Monoclinic Ga2SSe2 from first principles

The starting structure is that of Ga2Se3 (Imm2), with 1/3 of the Se replaced by S in one ordered arrangement.

How was it computed?
The geometry is from r2SCAN (VASP, 450 eV cutoff) under symmetry constraints. Single-point runs followed with the hybrid HSE06 (VASP).

Computing times, on virtual CPUs of a shared Intel Xeon server
Method | k-points | One run
r2SCAN (VASP) | 7×6×7 | 4 min on 1 CPU
LAK (VASP) | 7×6×7 | 5.9 min on 1 CPU
TM (VASP) | 7×6×7 | 3.4 min on 1 CPU
HSE06 (VASP) | 4×3×4 | 4 min on 6 CPUs
HSEsol (VASP) | 4×3×4 | 4.8 min on 6 CPUs
One run is the wall time to compute the 5-atom cell from scratch, at fixed geometry with those k-points, plus any analysis of its bands, orbitals and charges, which differs between methods.

The formation energy's elemental references include the S8 molecule. A mobility here is the drift mobility that phonons alone allow, with no impurities, defects or alloy disorder; a Hall mobility can be 0.6 to 2 times that. It is from the Boltzmann equation at the r2SCAN geometry, with bands fitted to a separate HSE06 run and spin–orbit coupling added. The phonons and couplings are PBEsol's, as the program for them takes no meta-GGA. The phonons are adjusted to match the speeds of sound and zone-centre vibrations of r2SCAN (VASP), and PBEsol's permittivity is lowered by a rule tuned to measured ones. In tests with r2SCAN the mobility was 0.7 to 1.2 times the highest measured one for the purest crystals (Si, Ge, GaAs and InP). Across 33 crystals this ratio was typically 1.3, as it was with PBEsol, and between 0.8 and 5 in four cases out of five. A change of under about 10% can be numerical.

Where are the atoms?
The crystal is monoclinic (Cm). Its primitive cell in extended XYZ format, in Å:
5
Lattice="0 3.7778 0 -2.3653 0 4.9932 6.3572 -1.8889 0.04" pbc="T T T"
S -0.035 1.889 4.565
Ga 2.269 1.889 4.268
Ga 1.65 0 0.801
Se 2.949 0 2.879
Se 5.733 1.889 1.338

What is known of its stability?
At 0 K, r2SCAN finds no imaginary vibration at the zone centre.

What does the calculation predict?
Property | Method and value
Band gap (eV) | r2SCAN gives 1.04, HSE06 gives 1.61
Formation energy (eV/atom) | r2SCAN gives −0.726
Volume per atom (Å³) | r2SCAN gives 24.05
Electron mobility at 300 K (mean over directions), in cm²/(V s) | r2SCAN gives 358

In r2SCAN the gap is indirect; the valence edge is mainly Se p. Local-orbital LDA in the program GPAW disagrees on the band gap, giving 0.34 eV. LDA in the program GPAW disagrees on the band gap, giving 0.41 eV.